Relaxed structures: Bi2O2Se

In Bi2O2Se, one Se atom in 5 was replaced by P, Sb or I. All runs used one cell of 25 atoms, in which the atoms and the lattice relaxed.

P substituting for Se in Bi2O2Se (I4/mmm), 1 in 5, spin-polarized, relaxed in PBEsol:
{"group": "I4/m", "cell": {"a": 8.625, "c": 12.206}, "sites": [["Bi", "4e", 0, 0, 0.3545], ["Bi", "16i", 0.0962, 0.7032, 0.1457], ["O", "4d", 0, 0.5, 0.25], ["O", "16i", 0.1007, 0.1993, 0.2513], ["P", "2a", 0, 0, 0], ["Se", "8h", 0.1001, 0.6978, 0.5]]}

Sb substituting for Se in Bi2O2Se (I4/mmm), 1 in 5, spin-polarized, relaxed in PBEsol:
{"group": "I4/m", "cell": {"a": 8.69, "c": 12.352}, "sites": [["Bi", "4e", 0, 0, 0.3512], ["Bi", "16i", 0.1004, 0.6993, 0.1479], ["O", "4d", 0, 0.5, 0.25], ["O", "16i", 0.1, 0.1992, 0.2502], ["Sb", "2a", 0, 0, 0], ["Se", "8h", 0.0986, 0.6983, 0.5]]}

I substituting for Se in Bi2O2Se (I4/mmm), 1 in 5, relaxed in PBEsol:
{"group": "I4/m", "cell": {"a": 8.726, "c": 12.338}, "sites": [["Bi", "4e", 0, 0, 0.351], ["Bi", "16i", 0.1098, 0.6909, 0.1477], ["I", "2a", 0, 0, 0], ["O", "4d", 0, 0.5, 0.25], ["O", "16i", 0.0984, 0.2011, 0.2472], ["Se", "8h", 0.0987, 0.7022, 0.5]]}
